Relaxed structures: TaNb3O8

A uniaxial stress strained TaNb3O8 along [001]. Positive strain is tensile. Indices refer to the conventional cell of the ordered crystal (Cmmm). On the tetragonal axes of the simpler crystal in which Nb and Ta aren't told apart, [001] is of the type <001>. The atoms and the rest of the lattice relaxed, so that the only stress is the imposed one.

TaNb3O8 (Cmmm), -0.5% uniaxial strain along [001], relaxed in PBEsol:
{"group": "Cmmm", "cell": {"a": 6.97, "b": 6.977, "c": 5.744}, "sites": [["Nb", "2a", 0, 0, 0], ["Nb", "4l", 0, 0.5, 0.2481], ["O", "4i", 0, 0.2873, 0], ["O", "4j", 0, 0.2869, 0.5], ["O", "8o", 0.2103, 0, 0.2541], ["Ta", "2d", 0, 0, 0.5]]}

TaNb3O8 (Cmmm), +1% uniaxial strain along [001], relaxed in PBEsol:
{"group": "Cmmm", "cell": {"a": 6.935, "b": 6.945, "c": 5.831}, "sites": [["Nb", "2a", 0, 0, 0], ["Nb", "4l", 0, 0.5, 0.2467], ["O", "4i", 0, 0.2884, 0], ["O", "4j", 0, 0.2888, 0.5], ["O", "8o", 0.2087, 0, 0.255], ["Ta", "2d", 0, 0, 0.5]]}

TaNb3O8 (Cmmm), +1% uniaxial strain along [001], other dimensions held, relaxed in PBEsol:
{"group": "Cmmm", "cell": {"a": 6.959, "b": 6.967, "c": 5.831}, "sites": [["Nb", "2a", 0, 0, 0], ["Nb", "4l", 0, 0.5, 0.2471], ["O", "4i", 0, 0.2885, 0], ["O", "4j", 0, 0.2886, 0.5], ["O", "8o", 0.2088, 0, 0.2549], ["Ta", "2d", 0, 0, 0.5]]}
